Relaxed structures: Ca5Ga4Sn

In Ca5Ga4Sn, every Sn atom was replaced by Ge or Pb. Each began in the structure of Ca5Ga4Sn, and the atoms and the lattice relaxed within its symmetry.

Ca5Ga4Sn (P4/mmm), unstable to distortion according to a learned potential, relaxed in LDA (our DFT code):
{"group": "P4/mmm", "cell": {"a": 3.558, "c": 18.247}, "sites": [["Ca", "1a", 0, 0, 0], ["Ca", "2g", 0, 0, 0.1942], ["Ca", "2g", 0, 0, 0.3876], ["Ga", "2h", 0.5, 0.5, 0.1011], ["Ga", "2h", 0.5, 0.5, 0.2861], ["Sn", "1d", 0.5, 0.5, 0.5]]}

Ca5Ga4Sn (P4/mmm), unstable to distortion according to a learned potential, relaxed in r2SCAN+rVV10 (our DFT code):
{"group": "P4/mmm", "cell": {"a": 3.645, "c": 18.589}, "sites": [["Ca", "1a", 0, 0, 0], ["Ca", "2g", 0, 0, 0.1944], ["Ca", "2g", 0, 0, 0.3878], ["Ga", "2h", 0.5, 0.5, 0.102], ["Ga", "2h", 0.5, 0.5, 0.2853], ["Sn", "1d", 0.5, 0.5, 0.5]]}

Ca5Ga4Sn (P4/mmm), unstable to distortion according to a learned potential, relaxed in HISS+SOC (our DFT code):
{"group": "P4/mmm", "cell": {"a": 3.685, "c": 18.837}, "sites": [["Ca", "1a", 0, 0, 0], ["Ca", "2g", 0, 0, 0.1946], ["Ca", "2g", 0, 0, 0.3883], ["Ga", "2h", 0.5, 0.5, 0.1036], ["Ga", "2h", 0.5, 0.5, 0.2841], ["Sn", "1d", 0.5, 0.5, 0.5]]}

Ca5Ga4Ge (P4/mmm), unstable to distortion according to a learned potential, relaxed in PBEsol (VASP):
{"group": "P4/mmm", "cell": {"a": 3.6, "c": 18.128}, "sites": [["Ca", "1a", 0, 0, 0], ["Ca", "2g", 0, 0, 0.2004], ["Ca", "2g", 0, 0, 0.4], ["Ga", "2h", 0.5, 0.5, 0.1036], ["Ga", "2h", 0.5, 0.5, 0.2956], ["Ge", "1d", 0.5, 0.5, 0.5]]}

Ca5Ga4Ge (P4/mmm), unstable to distortion according to a learned potential, relaxed in LDA (our DFT code):
{"group": "P4/mmm", "cell": {"a": 3.543, "c": 17.78}, "sites": [["Ca", "1a", 0, 0, 0], ["Ca", "2g", 0, 0, 0.2003], ["Ca", "2g", 0, 0, 0.3998], ["Ga", "2h", 0.5, 0.5, 0.1035], ["Ga", "2h", 0.5, 0.5, 0.2954], ["Ge", "1d", 0.5, 0.5, 0.5]]}

Ca5Ga4Ge (P4/mmm), unstable to distortion according to a learned potential, relaxed in r2SCAN+rVV10 (our DFT code):
{"group": "P4/mmm", "cell": {"a": 3.625, "c": 18.153}, "sites": [["Ca", "1a", 0, 0, 0], ["Ca", "2g", 0, 0, 0.2002], ["Ca", "2g", 0, 0, 0.3999], ["Ga", "2h", 0.5, 0.5, 0.1043], ["Ga", "2h", 0.5, 0.5, 0.2944], ["Ge", "1d", 0.5, 0.5, 0.5]]}

Ca5Ga4Ge (P4/mmm), unstable to distortion according to a learned potential, relaxed in HSE06 (our DFT code):
{"group": "P4/mmm", "cell": {"a": 3.662, "c": 18.433}, "sites": [["Ca", "1a", 0, 0, 0], ["Ca", "2g", 0, 0, 0.2005], ["Ca", "2g", 0, 0, 0.4005], ["Ga", "2h", 0.5, 0.5, 0.1049], ["Ga", "2h", 0.5, 0.5, 0.2945], ["Ge", "1d", 0.5, 0.5, 0.5]]}

Ca5Ga4Ge (P4/mmm), unstable to distortion according to a learned potential, relaxed in HISS+SOC (our DFT code):
{"group": "P4/mmm", "cell": {"a": 3.661, "c": 18.413}, "sites": [["Ca", "1a", 0, 0, 0], ["Ca", "2g", 0, 0, 0.2004], ["Ca", "2g", 0, 0, 0.4004], ["Ga", "2h", 0.5, 0.5, 0.1055], ["Ga", "2h", 0.5, 0.5, 0.2935], ["Ge", "1d", 0.5, 0.5, 0.5]]}

Ca5Ga4Pb (P4/mmm), unstable to distortion according to a learned potential, relaxed in PBEsol (VASP):
{"group": "P4/mmm", "cell": {"a": 3.628, "c": 18.722}, "sites": [["Ca", "1a", 0, 0, 0], ["Ca", "2g", 0, 0, 0.1923], ["Ca", "2g", 0, 0, 0.3834], ["Ga", "2h", 0.5, 0.5, 0.1003], ["Ga", "2h", 0.5, 0.5, 0.2834], ["Pb", "1d", 0.5, 0.5, 0.5]]}

Ca5Ga4Pb (P4/mmm), unstable to distortion according to a learned potential, relaxed in LDA (our DFT code):
{"group": "P4/mmm", "cell": {"a": 3.568, "c": 18.386}, "sites": [["Ca", "1a", 0, 0, 0], ["Ca", "2g", 0, 0, 0.192], ["Ca", "2g", 0, 0, 0.3831], ["Ga", "2h", 0.5, 0.5, 0.1004], ["Ga", "2h", 0.5, 0.5, 0.2828], ["Pb", "1d", 0.5, 0.5, 0.5]]}

Ca5Ga4Pb (P4/mmm), unstable to distortion according to a learned potential, relaxed in r2SCAN+rVV10 (our DFT code):
{"group": "P4/mmm", "cell": {"a": 3.657, "c": 18.687}, "sites": [["Ca", "1a", 0, 0, 0], ["Ca", "2g", 0, 0, 0.1926], ["Ca", "2g", 0, 0, 0.384], ["Ga", "2h", 0.5, 0.5, 0.1014], ["Ga", "2h", 0.5, 0.5, 0.2828], ["Pb", "1d", 0.5, 0.5, 0.5]]}

Ca5Ga4Pb (P4/mmm), unstable to distortion according to a learned potential, relaxed in HSE06 (our DFT code):
{"group": "P4/mmm", "cell": {"a": 3.69, "c": 19.052}, "sites": [["Ca", "1a", 0, 0, 0], ["Ca", "2g", 0, 0, 0.1927], ["Ca", "2g", 0, 0, 0.3843], ["Ga", "2h", 0.5, 0.5, 0.1017], ["Ga", "2h", 0.5, 0.5, 0.2826], ["Pb", "1d", 0.5, 0.5, 0.5]]}

Ca5Ga4Pb (P4/mmm), unstable to distortion according to a learned potential, relaxed in HISS+SOC (our DFT code):
{"group": "P4/mmm", "cell": {"a": 3.706, "c": 18.836}, "sites": [["Ca", "1a", 0, 0, 0], ["Ca", "2g", 0, 0, 0.1928], ["Ca", "2g", 0, 0, 0.3847], ["Ga", "2h", 0.5, 0.5, 0.1031], ["Ga", "2h", 0.5, 0.5, 0.2815], ["Pb", "1d", 0.5, 0.5, 0.5]]}

Ca5Ga4Ge (P4/mmm), held on the lattice of Ca5Ga4Sn, relaxed in r2SCAN (our DFT code):
{"group": "P4/mmm", "cell": {"a": 3.664, "c": 18.666}, "sites": [["Ca", "1a", 0, 0, 0], ["Ca", "2g", 0, 0, 0.2004], ["Ca", "2g", 0, 0, 0.4008], ["Ga", "2h", 0.5, 0.5, 0.1041], ["Ga", "2h", 0.5, 0.5, 0.2949], ["Ge", "1d", 0.5, 0.5, 0.5]]}

Ca5Ga4Ge (P4/mmm), held on the lattice of Ca5Ga4Sn, relaxed in PBEsol (VASP):
{"group": "P4/mmm", "cell": {"a": 3.62, "c": 18.557}, "sites": [["Ca", "1a", 0, 0, 0], ["Ca", "2g", 0, 0, 0.2005], ["Ca", "2g", 0, 0, 0.4007], ["Ga", "2h", 0.5, 0.5, 0.1034], ["Ga", "2h", 0.5, 0.5, 0.2961], ["Ge", "1d", 0.5, 0.5, 0.5]]}

Ca5Ga4Ge (P4/mmm), held on the lattice of Ca5Ga4Sn, relaxed in LDA (our DFT code):
{"group": "P4/mmm", "cell": {"a": 3.558, "c": 18.247}, "sites": [["Ca", "1a", 0, 0, 0], ["Ca", "2g", 0, 0, 0.2004], ["Ca", "2g", 0, 0, 0.4003], ["Ga", "2h", 0.5, 0.5, 0.1033], ["Ga", "2h", 0.5, 0.5, 0.2957], ["Ge", "1d", 0.5, 0.5, 0.5]]}

Ca5Ga4Ge (P4/mmm), held on the lattice of Ca5Ga4Sn, relaxed in r2SCAN+rVV10 (our DFT code):
{"group": "P4/mmm", "cell": {"a": 3.645, "c": 18.588}, "sites": [["Ca", "1a", 0, 0, 0], ["Ca", "2g", 0, 0, 0.2005], ["Ca", "2g", 0, 0, 0.4007], ["Ga", "2h", 0.5, 0.5, 0.104], ["Ga", "2h", 0.5, 0.5, 0.2951], ["Ge", "1d", 0.5, 0.5, 0.5]]}

Ca5Ga4Ge (P4/mmm), held on the lattice of Ca5Ga4Sn, relaxed in HSE06 (our DFT code):
{"group": "P4/mmm", "cell": {"a": 3.68, "c": 18.911}, "sites": [["Ca", "1a", 0, 0, 0], ["Ca", "2g", 0, 0, 0.2006], ["Ca", "2g", 0, 0, 0.4016], ["Ga", "2h", 0.5, 0.5, 0.1041], ["Ga", "2h", 0.5, 0.5, 0.2956], ["Ge", "1d", 0.5, 0.5, 0.5]]}

Ca5Ga4Ge (P4/mmm), held on the lattice of Ca5Ga4Sn, relaxed in HISS+SOC (our DFT code):
{"group": "P4/mmm", "cell": {"a": 3.685, "c": 18.835}, "sites": [["Ca", "1a", 0, 0, 0], ["Ca", "2g", 0, 0, 0.2005], ["Ca", "2g", 0, 0, 0.4014], ["Ga", "2h", 0.5, 0.5, 0.1049], ["Ga", "2h", 0.5, 0.5, 0.2944], ["Ge", "1d", 0.5, 0.5, 0.5]]}
